Relaxed structures: GeSiCSn

In GeSiCSn, one C atom in 8 (next to 4 Sn) was replaced by B or N. All runs used one cell of 32 atoms, in which the atoms and the lattice relaxed.

GeSiCSn (Pmm2), relaxed in PBEsol:
{"group": "Pmm2", "cell": {"a": 3.591, "b": 3.768, "c": 10.774}, "sites": [["C", "1b", 0, 0.5, 0.0236], ["C", "1c", 0.5, 0, 0.2544], ["Ge", "1b", 0, 0.5, 0.4731], ["Ge", "1c", 0.5, 0, 0.7399], ["Si", "1a", 0, 0, 0.3415], ["Si", "1d", 0.5, 0.5, 0.6115], ["Sn", "1a", 0, 0, 0.9147], ["Sn", "1d", 0.5, 0.5, 0.1414]]}

GeSiCSn (Pmm2), relaxed in HSE06:
{"group": "Pmm2", "cell": {"a": 3.675, "b": 3.75, "c": 10.621}, "sites": [["C", "1a", 0, 0, 0.0237], ["C", "1d", 0.5, 0.5, 0.2526], ["Ge", "1a", 0, 0, 0.4763], ["Ge", "1d", 0.5, 0.5, 0.744], ["Si", "1b", 0, 0.5, 0.3423], ["Si", "1c", 0.5, 0, 0.6131], ["Sn", "1b", 0, 0.5, 0.9096], ["Sn", "1c", 0.5, 0, 0.1383]]}

B substituting for C (next to 4 Sn) in GeSiCSn (Pmm2), 1 in 8, relaxed in r2SCAN:
{"group": "Fmm2", "cell": {"a": 7.552, "b": 14.461, "c": 21.637}, "sites": [["B", "4a", 0, 0, 0.9894], ["C", "4a", 0, 0, 0.489], ["C", "8c", 0, 0.2481, 0.4884], ["C", "16e", 0.2493, 0.1265, 0.3721], ["Ge", "4a", 0, 0, 0.2625], ["Ge", "4a", 0, 0, 0.7627], ["Ge", "8c", 0, 0.2496, 0.2627], ["Ge", "16e", 0.2477, 0.1241, 0.6304], ["Si", "8b", 0.25, 0.25, 0.3279], ["Si", "8c", 0, 0.125, 0.1936], ["Si", "8c", 0, 0.1261, 0.6948], ["Si", "8d", 0.2499, 0, 0.8284], ["Sn", "8b", 0.25, 0.25, 0.0442], ["Sn", "8c", 0, 0.1244, 0.4297], ["Sn", "8c", 0, 0.1254, 0.9298], ["Sn", "8d", 0.2472, 0, 0.5439]]}

B substituting for C (next to 4 Sn) in GeSiCSn (Pmm2), 1 in 8, relaxed in PBEsol:
{"group": "Fmm2", "cell": {"a": 7.543, "b": 14.357, "c": 21.642}, "sites": [["B", "4a", 0, 0, 0.0107], ["C", "4a", 0, 0, 0.5112], ["C", "8c", 0, 0.2481, 0.5118], ["C", "16e", 0.2493, 0.1263, 0.6279], ["Ge", "4a", 0, 0, 0.2366], ["Ge", "4a", 0, 0, 0.7369], ["Ge", "8c", 0, 0.2494, 0.7367], ["Ge", "16e", 0.2476, 0.124, 0.3696], ["Si", "8b", 0.25, 0.25, 0.1715], ["Si", "8c", 0, 0.125, 0.8064], ["Si", "8c", 0, 0.1261, 0.305], ["Si", "8d", 0.2499, 0, 0.1709], ["Sn", "8b", 0.25, 0.25, 0.4567], ["Sn", "8c", 0, 0.1243, 0.5706], ["Sn", "8c", 0, 0.1255, 0.0706], ["Sn", "8d", 0.247, 0, 0.457]]}

B substituting for C (next to 4 Sn) in GeSiCSn (Pmm2), 1 in 8, relaxed in HSE06:
{"group": "Fmm2", "cell": {"a": 7.539, "b": 14.422, "c": 21.617}, "sites": [["B", "4a", 0, 0, 0.9893], ["C", "4a", 0, 0, 0.4887], ["C", "8c", 0, 0.2481, 0.4882], ["C", "16e", 0.2492, 0.1265, 0.3726], ["Ge", "4a", 0, 0, 0.2627], ["Ge", "4a", 0, 0, 0.7629], ["Ge", "8c", 0, 0.2495, 0.2629], ["Ge", "16e", 0.2476, 0.1241, 0.63], ["Si", "8b", 0.25, 0.25, 0.3283], ["Si", "8c", 0, 0.125, 0.1934], ["Si", "8c", 0, 0.1261, 0.6947], ["Si", "8d", 0.2498, 0, 0.8289], ["Sn", "8b", 0.25, 0.25, 0.0436], ["Sn", "8c", 0, 0.1244, 0.4297], ["Sn", "8c", 0, 0.1255, 0.9298], ["Sn", "8d", 0.2467, 0, 0.5434]]}

N substituting for C (next to 4 Sn) in GeSiCSn (Pmm2), 1 in 8, relaxed in r2SCAN:
{"group": "Fmm2", "cell": {"a": 7.552, "b": 14.676, "c": 21.295}, "sites": [["C", "4a", 0, 0, 0.4877], ["C", "8c", 0, 0.25, 0.989], ["C", "16e", 0.2494, 0.1249, 0.873], ["Ge", "4a", 0, 0, 0.2625], ["Ge", "4a", 0, 0, 0.7622], ["Ge", "8c", 0, 0.2497, 0.2623], ["Ge", "16e", 0.2497, 0.1238, 0.6288], ["N", "4a", 0, 0, 0.9871], ["Si", "8b", 0.25, 0.25, 0.3287], ["Si", "8c", 0, 0.1246, 0.1937], ["Si", "8c", 0, 0.125, 0.6939], ["Si", "8d", 0.2495, 0, 0.8288], ["Sn", "8b", 0.25, 0.25, 0.0459], ["Sn", "8c", 0, 0.1252, 0.4303], ["Sn", "8c", 0, 0.1258, 0.9304], ["Sn", "8d", 0.2467, 0, 0.5435]]}

N substituting for C (next to 4 Sn) in GeSiCSn (Pmm2), 1 in 8, relaxed in PBEsol:
{"group": "Fmm2", "cell": {"a": 7.594, "b": 14.284, "c": 21.563}, "sites": [["C", "4a", 0, 0, 0.4876], ["C", "8c", 0, 0.2495, 0.9891], ["C", "16e", 0.2497, 0.1253, 0.873], ["Ge", "4a", 0, 0, 0.2641], ["Ge", "4a", 0, 0, 0.764], ["Ge", "8c", 0, 0.2494, 0.2638], ["Ge", "16e", 0.2491, 0.1232, 0.6304], ["N", "4a", 0, 0, 0.9867], ["Si", "8b", 0.25, 0.25, 0.3291], ["Si", "8c", 0, 0.1246, 0.1939], ["Si", "8c", 0, 0.1253, 0.6945], ["Si", "8d", 0.2497, 0, 0.8293], ["Sn", "8b", 0.25, 0.25, 0.0434], ["Sn", "8c", 0, 0.1256, 0.4293], ["Sn", "8c", 0, 0.1256, 0.929], ["Sn", "8d", 0.2469, 0, 0.5405]]}

N substituting for C (next to 4 Sn) in GeSiCSn (Pmm2), 1 in 8, relaxed in HSE06:
{"group": "Fmm2", "cell": {"a": 7.526, "b": 14.715, "c": 21.179}, "sites": [["C", "4a", 0, 0, 0.4875], ["C", "8c", 0, 0.25, 0.4888], ["C", "16e", 0.2493, 0.1246, 0.8738], ["Ge", "4a", 0, 0, 0.2623], ["Ge", "4a", 0, 0, 0.7619], ["Ge", "8c", 0, 0.2498, 0.2621], ["Ge", "16e", 0.2499, 0.1242, 0.1278], ["N", "4a", 0, 0, 0.9871], ["Si", "8b", 0.25, 0.25, 0.3291], ["Si", "8c", 0, 0.1246, 0.1935], ["Si", "8c", 0, 0.1249, 0.6934], ["Si", "8d", 0.2496, 0, 0.829], ["Sn", "8b", 0.25, 0.25, 0.0458], ["Sn", "8c", 0, 0.1252, 0.4308], ["Sn", "8c", 0, 0.126, 0.9309], ["Sn", "8d", 0.2462, 0, 0.544]]}
